Relaxed structures: TiSi7C8

One point defect at a time was put into TiSi7C8: C vacancy (site 1 of 8); C vacancy (site 4 of 8); Si vacancy (site 2 of 7). The perfect cell has 32 atoms. Its lattice was held, and the atoms relaxed.

TiSi7C8 (Cm), relaxed in r2SCAN:
{"group": "Cm", "cell": {"a": 21.122, "b": 3.103, "c": 5.387, "beta": 104.74}, "sites": [["C", "2a", 0.0012, 0.5, 0.5033], ["C", "2a", 0.1227, 0.5, 0.2894], ["C", "2a", 0.1253, 0, 0.7914], ["C", "2a", 0.2452, 0, 0.2606], ["C", "2a", 0.2476, 0.5, 0.7337], ["C", "2a", 0.3751, 0, 0.7076], ["C", "2a", 0.3815, 0.5, 0.2152], ["C", "2a", 0.5, 0.5, 0.9973], ["Si", "2a", 0.0302, 0.5, 0.1969], ["Si", "2a", 0.032, 0, 0.6983], ["Si", "2a", 0.1538, 0, 0.1552], ["Si", "2a", 0.1552, 0.5, 0.6527], ["Si", "2a", 0.2808, 0, 0.6147], ["Si", "2a", 0.407, 0.5, 0.905], ["Si", "2a", 0.4085, 0, 0.4101], ["Ti", "2a", 0.2821, 0.5, 0.1168]]}

TiSi7C8 (Cm), relaxed in PBEsol:
{"group": "Cm", "cell": {"a": 21.101, "b": 3.101, "c": 5.384, "beta": 104.72}, "sites": [["C", "2a", 0.0001, 0, 0.0028], ["C", "2a", 0.1188, 0, 0.7851], ["C", "2a", 0.1249, 0.5, 0.2923], ["C", "2a", 0.2523, 0, 0.2654], ["C", "2a", 0.2546, 0.5, 0.7398], ["C", "2a", 0.3748, 0.5, 0.2087], ["C", "2a", 0.3773, 0, 0.7106], ["C", "2a", 0.4989, 0, 0.4968], ["Si", "2a", 0.0917, 0.5, 0.59], ["Si", "2a", 0.0931, 0, 0.0952], ["Si", "2a", 0.219, 0.5, 0.3846], ["Si", "2a", 0.3448, 0, 0.3473], ["Si", "2a", 0.3462, 0.5, 0.8451], ["Si", "2a", 0.4681, 0.5, 0.3018], ["Si", "2a", 0.4699, 0, 0.8032], ["Ti", "2a", 0.2178, 0, 0.8833]]}

TiSi7C8 (Cm), relaxed in r2SCAN+D3(BJ):
{"group": "Cm", "cell": {"a": 21.052, "b": 3.093, "c": 5.369, "beta": 104.73}, "sites": [["C", "2a", 0.0012, 0.5, 0.5033], ["C", "2a", 0.1227, 0.5, 0.2893], ["C", "2a", 0.1253, 0, 0.7914], ["C", "2a", 0.2452, 0, 0.2606], ["C", "2a", 0.2476, 0.5, 0.7337], ["C", "2a", 0.3751, 0, 0.7076], ["C", "2a", 0.3815, 0.5, 0.2152], ["C", "2a", 0.5, 0.5, 0.9972], ["Si", "2a", 0.0302, 0.5, 0.1969], ["Si", "2a", 0.032, 0, 0.6983], ["Si", "2a", 0.1537, 0, 0.1551], ["Si", "2a", 0.1552, 0.5, 0.6527], ["Si", "2a", 0.2808, 0, 0.6148], ["Si", "2a", 0.407, 0.5, 0.9049], ["Si", "2a", 0.4085, 0, 0.4101], ["Ti", "2a", 0.2822, 0.5, 0.1168]]}

A neutral C vacancy (site 1 of 8) in TiSi7C8 (Cm), 32-atom cell, relaxed in r2SCAN:
31
Lattice="0 6.2066 0 1.3758 3.1033 -5.2088 -10.5611 1.5516 -0.0107" pbc="T T T"
C 1.355 6.206 -5.183
Ti -3.389 6.207 -4.622
Ti -3.39 9.306 -4.624
Si -6.136 4.654 -4.416
Si -6.185 7.756 -4.37
Si -8.842 6.197 -4.177
Si -8.84 9.317 -4.177
C -1.426 3.103 -4.076
C -1.426 6.21 -4.063
C -4.366 4.653 -3.874
C -4.386 7.758 -3.895
C -7.011 6.187 -3.738
C -7.009 9.326 -3.739
Si -1.123 4.647 -3.057
Si -1.115 7.768 -3.055
C -9.835 3.11 -2.566
C -9.84 6.198 -2.566
Si -4.093 4.655 -2.029
Si -4.091 7.762 -2.04
Si -6.747 3.023 -1.881
Si -6.744 6.287 -1.88
Si -9.477 7.757 -1.566
C -2.232 1.556 -1.519
Si -9.463 4.654 -1.517
C -2.24 4.654 -1.514
C -4.948 3.104 -1.421
C -4.944 6.212 -1.422
C -7.64 7.758 -1.091
Si -1.849 3.103 -0.483
Si -1.846 6.209 -0.489
C -0.011 6.206 -0.003

A neutral C vacancy (site 1 of 8) in TiSi7C8 (Cm), 32-atom cell, relaxed in PBEsol:
31
Lattice="0 6.2013 0 1.374 3.1006 -5.2053 -10.5506 1.5503 -0.0115" pbc="T T T"
C 1.358 6.2 -5.181
Ti -3.38 6.203 -4.617
Ti -3.383 9.298 -4.62
Si -6.128 4.65 -4.413
Si -6.181 7.749 -4.379
Si -8.836 6.191 -4.175
Si -8.834 9.31 -4.176
C -1.428 3.1 -4.075
C -1.421 6.204 -4.06
C -4.355 4.65 -3.875
C -4.385 7.751 -3.9
C -7.007 6.181 -3.735
C -7.004 9.319 -3.736
Si -1.123 4.642 -3.056
Si -1.117 7.762 -3.054
C -9.822 3.11 -2.562
C -9.828 6.19 -2.563
Si -4.085 4.651 -2.025
Si -4.087 7.755 -2.038
Si -6.746 3.028 -1.875
Si -6.744 6.275 -1.875
Si -9.47 7.75 -1.564
C -2.231 1.554 -1.519
C -2.236 4.649 -1.513
Si -9.446 4.651 -1.516
C -4.945 3.102 -1.414
C -4.941 6.205 -1.417
C -7.634 7.751 -1.091
Si -1.848 3.099 -0.486
Si -1.848 6.204 -0.491
C -0.014 6.201 -0.004

A neutral C vacancy (site 1 of 8) in TiSi7C8 (Cm), 32-atom cell, relaxed in r2SCAN+D3(BJ):
31
Lattice="0 6.1858 0 1.371 3.0929 -5.1913 -10.5258 1.5465 -0.0109" pbc="T T T"
C 1.349 6.185 -5.162
Ti -3.375 6.187 -4.608
Ti -3.378 9.275 -4.611
Si -6.116 4.639 -4.402
Si -6.171 7.73 -4.374
Si -8.814 6.176 -4.16
Si -8.812 9.287 -4.161
C -1.421 3.092 -4.06
C -1.418 6.189 -4.046
C -4.35 4.638 -3.863
C -4.377 7.731 -3.89
C -6.989 6.167 -3.728
C -6.987 9.295 -3.729
Si -1.118 4.63 -3.043
Si -1.11 7.743 -3.042
C -9.799 3.102 -2.552
C -9.805 6.175 -2.552
Si -4.078 4.639 -2.023
Si -4.079 7.736 -2.037
Si -6.725 3.015 -1.876
Si -6.723 6.264 -1.875
Si -9.445 7.731 -1.558
C -2.227 1.551 -1.514
Si -9.423 4.639 -1.502
C -2.233 4.638 -1.507
C -4.932 3.094 -1.417
C -4.927 6.191 -1.419
C -7.614 7.732 -1.088
Si -1.844 3.092 -0.481
Si -1.842 6.189 -0.487
C -0.013 6.185 -0.002

A neutral C vacancy (site 4 of 8) in TiSi7C8 (Cm), 32-atom cell, relaxed in r2SCAN:
31
Lattice="0 6.2066 0 1.3758 3.1033 -5.2088 -10.5611 1.5516 -0.0107" pbc="T T T"
Ti -3.396 6.208 -4.607
Ti -3.382 9.31 -4.605
Si -6.153 4.652 -4.418
Si -6.143 7.756 -4.415
Si -8.826 6.255 -4.16
Si -8.819 9.255 -4.153
C -1.41 3.104 -4.067
C -1.419 6.207 -4.082
C -4.374 4.654 -3.866
C -4.367 7.759 -3.867
C -7 6.207 -3.721
C -6.995 9.304 -3.715
Si -1.128 4.66 -3.066
Si -1.13 7.756 -3.067
C -9.871 3.115 -2.581
C -9.87 6.193 -2.584
Si -4.101 4.66 -2.019
Si -4.105 7.756 -2.021
Si -6.79 3.103 -1.82
Si -6.79 6.203 -1.825
Si -9.462 4.654 -1.576
Si -9.432 7.756 -1.632
C -2.236 1.558 -1.522
C -2.229 4.659 -1.518
C -4.955 3.106 -1.395
C -4.958 6.205 -1.407
C -7.628 4.654 -1.103
C -7.62 7.755 -1.11
Si -1.848 3.106 -0.494
Si -1.847 6.215 -0.476
C -0.011 3.103 -0.032

A neutral C vacancy (site 4 of 8) in TiSi7C8 (Cm), 32-atom cell, relaxed in PBEsol:
31
Lattice="0 6.2013 0 1.374 3.1006 -5.2053 -10.5506 1.5503 -0.0115" pbc="T T T"
Ti -3.389 6.205 -4.602
Ti -3.37 9.303 -4.6
Si -6.145 4.648 -4.413
Si -6.139 7.75 -4.413
Si -8.818 6.246 -4.16
Si -8.814 9.252 -4.153
C -1.401 3.101 -4.073
C -1.421 6.202 -4.084
C -4.364 4.649 -3.866
C -4.36 7.756 -3.868
C -6.995 6.201 -3.717
C -6.992 9.297 -3.711
Si -1.13 4.657 -3.069
Si -1.133 7.748 -3.07
C -9.865 3.111 -2.58
C -9.863 6.188 -2.583
Si -4.094 4.656 -2.013
Si -4.099 7.748 -2.016
Si -6.785 3.1 -1.816
Si -6.786 6.198 -1.821
Si -9.453 4.65 -1.576
Si -9.433 7.75 -1.623
C -2.23 1.555 -1.524
C -2.223 4.655 -1.521
C -4.949 3.102 -1.389
C -4.953 6.199 -1.399
C -7.621 4.65 -1.102
C -7.618 7.748 -1.106
Si -1.848 3.103 -0.497
Si -1.841 6.209 -0.484
C -0.013 3.1 -0.033

A neutral C vacancy (site 4 of 8) in TiSi7C8 (Cm), 32-atom cell, relaxed in r2SCAN+D3(BJ):
31
Lattice="0 6.1858 0 1.371 3.0929 -5.1913 -10.5258 1.5465 -0.0109" pbc="T T T"
Ti -3.384 6.187 -4.591
Ti -3.369 9.278 -4.589
Si -6.132 4.635 -4.405
Si -6.125 7.729 -4.402
Si -8.802 6.228 -4.152
C -1.405 3.094 -4.051
C -1.414 6.187 -4.068
Si -8.793 9.228 -4.143
C -4.358 4.638 -3.852
C -4.354 7.733 -3.854
C -6.98 6.183 -3.712
C -6.974 9.273 -3.705
Si -1.125 4.646 -3.053
Si -1.128 7.73 -3.055
C -9.839 3.104 -2.573
C -9.837 6.172 -2.576
Si -4.084 4.646 -2.009
Si -4.09 7.729 -2.012
Si -6.767 3.093 -1.816
Si -6.769 6.181 -1.822
Si -9.43 4.638 -1.572
Si -9.401 7.73 -1.625
C -2.228 1.552 -1.515
C -2.219 4.646 -1.51
C -4.938 3.096 -1.391
C -4.943 6.184 -1.402
C -7.603 4.638 -1.1
C -7.593 7.729 -1.108
Si -1.842 3.097 -0.492
Si -1.832 6.197 -0.469
C -0.012 3.092 -0.033

A neutral Si vacancy (site 2 of 7) in TiSi7C8 (Cm), 32-atom cell, relaxed in r2SCAN (doubtful: the cell, or its vacuum, may be too small for this result):
31
Lattice="0 6.2066 0 1.3758 3.1033 -5.2088 -10.5611 1.5516 -0.0107" pbc="T T T"
C -9.127 7.706 -5.181
C 1.35 9.266 -5.173
Ti -3.061 6.778 -5.015
C -4.338 5.298 -4.626
Ti -3.404 3.535 -4.528
Si -6.181 4.739 -4.463
Si -6.067 7.766 -4.365
Si -8.826 6.163 -4.156
Si -8.783 9.28 -4.166
C -1.471 3.045 -4.076
C -1.418 6.14 -4.057
C -4.279 8.037 -3.864
C -6.984 6.223 -3.677
C -6.904 9.326 -3.674
Si -1.089 7.722 -3.063
Si -1.187 4.578 -2.998
C 0.676 4.576 -2.568
C -9.84 9.262 -2.584
Si -3.889 7.67 -2.128
Si -6.887 2.932 -1.787
Si -6.875 6.183 -1.809
Si -9.581 7.686 -1.568
C -2.148 1.473 -1.494
Si -9.452 4.592 -1.548
C -2.222 4.542 -1.437
C -5.143 6.667 -1.302
C -7.549 4.573 -1.062
C -7.821 7.666 -1.107
C -5.307 2.082 -0.927
Si -1.771 3.05 -0.476
Si -1.867 6.092 -0.469

A neutral Si vacancy (site 2 of 7) in TiSi7C8 (Cm), 32-atom cell, relaxed in PBEsol (doubtful: the cell, or its vacuum, may be too small for this result):
31
Lattice="0 6.2013 0 1.374 3.1006 -5.2053 -10.5506 1.5503 -0.0115" pbc="T T T"
C -9.116 7.695 -5.176
C 1.342 9.251 -5.168
Ti -3.039 6.813 -5.041
C -4.334 5.339 -4.632
Ti -3.407 3.568 -4.517
Si -6.17 4.733 -4.457
Si -6.054 7.753 -4.362
Si -8.82 6.151 -4.151
Si -8.769 9.267 -4.162
C -1.485 3.03 -4.076
C -1.43 6.121 -4.058
C -4.267 8.051 -3.874
C -6.977 6.217 -3.67
C -6.892 9.317 -3.673
Si -1.089 7.704 -3.065
Si -1.196 4.563 -2.994
C 0.668 4.563 -2.565
C -9.828 9.247 -2.585
Si -3.873 7.674 -2.137
Si -6.875 2.928 -1.785
Si -6.865 6.176 -1.801
Si -9.577 7.674 -1.567
C -2.137 1.461 -1.492
Si -9.439 4.581 -1.546
C -2.245 4.523 -1.436
C -5.137 6.685 -1.291
C -7.539 4.564 -1.061
C -7.812 7.657 -1.105
C -5.295 2.074 -0.911
Si -1.77 3.033 -0.472
Si -1.874 6.076 -0.469

A neutral Si vacancy (site 2 of 7) in TiSi7C8 (Cm), 32-atom cell, relaxed in r2SCAN+D3(BJ) (doubtful: the cell, or its vacuum, may be too small for this result):
31
Lattice="0 6.1858 0 1.371 3.0929 -5.1913 -10.5258 1.5465 -0.0109" pbc="T T T"
C -9.096 7.679 -5.164
C 1.343 9.232 -5.157
Ti -3.046 6.777 -5.01
C -4.324 5.298 -4.61
Ti -3.396 3.538 -4.5
Si -6.159 4.725 -4.446
Si -6.046 7.74 -4.349
Si -8.752 9.248 -4.152
C -1.468 3.029 -4.065
Si -8.798 6.14 -4.143
C -1.416 6.115 -4.047
C -4.266 8.018 -3.848
C -6.962 6.203 -3.662
C -6.879 9.297 -3.662
Si -1.085 7.691 -3.054
Si -1.185 4.559 -2.991
C 0.672 4.558 -2.56
C -9.806 9.228 -2.577
Si -3.875 7.644 -2.119
Si -6.862 2.921 -1.781
Si -6.851 6.16 -1.8
Si -9.55 7.658 -1.563
C -2.139 1.463 -1.489
Si -9.418 4.574 -1.543
C -2.224 4.521 -1.439
C -5.122 6.638 -1.29
C -7.522 4.555 -1.058
C -7.794 7.638 -1.103
C -5.286 2.078 -0.923
Si -1.765 3.035 -0.476
Si -1.864 6.067 -0.471
